BaAg5Ga2 (Immm)

The starting structure is a calculated one from the Alexandria database (agm003475919).

The geometry is from r2SCAN (our DFT code, 500 eV cutoff) under symmetry constraints. Values from PBEsol (our DFT code) and the machine-learned potential PET-OMAD-S follow a separate relaxation.

Computing times, on virtual CPUs of a shared AMD EPYC server
Method | k-points | One run
r2SCAN (our DFT code) | 10×10×10 | 2.9 min on 2 CPUs
r2SCAN (VASP) | 10×10×10 | not given
PBEsol (our DFT code) | 10×10×10 | 2.3 min on 1 CPU
r2SCAN+D4 (our DFT code) | 10×10×10 | 79 s on 2 CPUs
HSE06 (our DFT code) | 10×10×10 | 93 s on 16 CPUs
PET-OMAD-S | n/a | under 1 s on 1 CPU
One run is the wall time to compute the 8-atom cell from scratch, at fixed geometry with those k-points, plus any analysis of its bands, orbitals and charges, which differs between methods.

The density of states is a broadened average over interpolated bands, and can be 20% or more from the value at the Fermi level itself.

Property | r2SCAN | PBEsol | PET-OMAD-S
Formation energy (eV/atom) | −0.147 | −0.155 | −0.150
Volume per atom (Å³) | 21.42 | 20.53 | 20.48
Bulk modulus (GPa) | n/a | 71 | 66
Density of states at E_F (states/eV per atom) | 0.42 | 0.45 | n/a
Shear modulus (GPa) | n/a | 21 | 20
Debye temperature from elasticity (K) | n/a | 195 | 192
Highest phonon at Γ (cm⁻¹) | n/a | 192 | 202

It has no band gap in r2SCAN. It has none in HSE06 either.

At 0 K, PBEsol finds no imaginary vibration at the zone centre.

data_BaAg5Ga2
_symmetry_space_group_name_H-M 'Immm'
_symmetry_Int_Tables_number 71
_cell_length_a 4.325
_cell_length_b 7.551
_cell_length_c 10.493
_cell_angle_alpha 90
_cell_angle_beta 90
_cell_angle_gamma 90
loop_
_atom_site_label
_atom_site_fract_x
_atom_site_fract_y
_atom_site_fract_z
Ga1 0 0.5 0.2487
Ag1 0 0.5 0
Ag2 0 0.1843 0.353
Ba1 0 0 0